Computed properties of LiHgPS4 (I-4)

This crystal was modelled from NaHgPS4 (I-4) by replacing Na by Li.

Method
VASP relaxed the cell in HSE06, with PBE PAW potentials (Li_sv, P, S, Hg), a 520 eV cutoff, Gaussian smearing of 0.02 eV, 25% exact exchange screened at 0.2 1/Å, and energies, forces and stresses corrected to twice the k-points along each axis by r2SCAN's change. A copy was also relaxed with r2SCAN (VASP) and the machine-learned potential PET-MAD-S 1.6+D3(BJ).

Computing times, on virtual CPUs of a shared Intel Xeon server
Method | k-points | One run
HSE06 (VASP) | 3×3×3 | 7.5 min on 1 CPU
r2SCAN (VASP) | 6×6×6 | 3.6 min on 1 CPU
r2SCAN+rVV10 (VASP) | 6×6×6 | 3.6 min on 2 CPUs
r2SCANh (VASP) | 3×3×3 | 3.4 min on 2 CPUs
PET-MAD-S 1.6+D3(BJ) | n/a | under 1 s on 1 CPU
One run is the wall time to compute the 7-atom cell from scratch, at fixed geometry with those k-points, plus any analysis of its bands, orbitals and charges, which differs between methods. Semilocal runs correct the energies, forces and stresses of HSE06 (VASP) for a coarse k-mesh, and a single run's time leaves them out.

Spin-orbit coupling is left out of the properties listed below, though the crystal holds Hg. The formation energy's elemental references include orthorhombic P and the S8 molecule. The HSE06 k-mesh is coarse, which can put its gap about 0.05 eV off.

Structure
The crystal is tetragonal (I-4). Its primitive cell in extended XYZ format, in Å:
7
Lattice="-2.974 2.974 4.6967 2.974 -2.974 4.6967 2.974 2.974 -4.6967" pbc="T T T"
Li 0 0 0
P 2.974 0 2.348
S 1.784 -1.29 3.385
S 1.684 1.19 1.311
S 1.19 4.264 -1.311
S 1.29 1.784 6.008
Hg 0 0 4.697

Properties
Band gap (eV): HSE06 gives 3.40, r2SCAN gives 2.70
Formation energy (eV/atom): HSE06 gives −0.564, r2SCAN gives −0.599, PET-MAD-S 1.6+D3(BJ) gives −0.658
Volume per atom (Å³): HSE06 gives 23.74, r2SCAN gives 23.58, PET-MAD-S 1.6+D3(BJ) gives 22.96
Bulk modulus (GPa): PET-MAD-S 1.6+D3(BJ) gives 29

In HSE06 the gap is indirect; the conduction edge is mainly Hg s, S p and S s.

Stability
At 0 K, PET-MAD-S 1.6+D3(BJ) finds no imaginary vibration in a supercell of 56 atoms.